Relaxed structures: Sc2PbSnO6

In Sc2PbSnO6, one Sc atom in 6 (site 1 of 2) was replaced by Ti or Mn. All runs used one cell of 30 atoms, in which the atoms and the lattice relaxed.

Ti substituting for Sc (site 1 of 2) in Sc2PbSnO6 (R3), 1 in 6, spin-polarized, relaxed in PBEsol (VASP):
30
Lattice="0 -5.5625 0 -4.8173 -2.7813 0 0 0 -14.4177" pbc="T T T"
Sn 0 0 -14.174
Sc -3.212 -5.563 -13.682
O -4.389 -6.89 -12.663
O -1.473 -5.918 -12.663
O -3.773 -3.879 -12.663
Pb -1.606 -2.781 -12.231
Ti 0 0 -11.175
O -1.254 -4.489 -10.28
O -3.261 -2.232 -10.28
O -0.303 -1.622 -10.28
Sn -3.212 -5.563 -9.512
Sc -1.606 -2.781 -8.933
O -2.141 -6.653 -7.978
O -4.691 -5.944 -7.978
O -2.802 -4.091 -7.978
Pb 0 0 -7.515
Sc -3.212 -5.563 -6.443
O -3.266 -7.405 -5.439
O -1.589 -4.689 -5.439
O -4.78 -4.594 -5.439
Sn -1.606 -2.781 -4.606
Sc 0 0 -4.149
O -0.512 -3.867 -3.123
O -3.093 -3.186 -3.123
O -1.213 -1.292 -3.123
Pb -3.212 -5.563 -2.632
Sc -1.606 -2.781 -1.584
O -3.17 -7.372 -0.577
O -4.799 -4.694 -0.577
O -1.665 -4.622 -0.577

Mn substituting for Sc (site 1 of 2) in Sc2PbSnO6 (R3), 1 in 6, spin-polarized, relaxed in PBEsol (VASP):
30
Lattice="0 -5.5207 0 -4.7811 -2.7604 0 0 0 -14.5088" pbc="T T T"
Sn 0 0 -14.261
Sc -3.187 -5.521 -13.781
O -4.384 -6.824 -12.753
O -1.461 -5.905 -12.753
O -3.718 -3.833 -12.753
Pb -1.594 -2.76 -12.26
Mn 0 0 -11.336
O -1.466 -4.596 -10.319
O -3.247 -1.953 -10.319
O -0.068 -1.732 -10.319
Sn -3.187 -5.521 -9.527
Sc -1.594 -2.76 -9.028
O -2.12 -6.608 -8.029
O -4.663 -5.901 -8.029
O -2.779 -4.053 -8.029
Pb 0 0 -7.589
Sc -3.187 -5.521 -6.473
O -3.239 -7.347 -5.472
O -1.58 -4.653 -5.472
O -4.743 -4.563 -5.472
Sn -1.594 -2.76 -4.624
Sc 0 0 -4.191
O -0.515 -3.849 -3.139
O -3.075 -3.15 -3.139
O -1.191 -1.282 -3.139
Pb -3.187 -5.521 -2.644
Sc -1.594 -2.76 -1.596
O -3.146 -7.31 -0.581
O -4.757 -4.662 -0.581
O -1.659 -4.59 -0.581
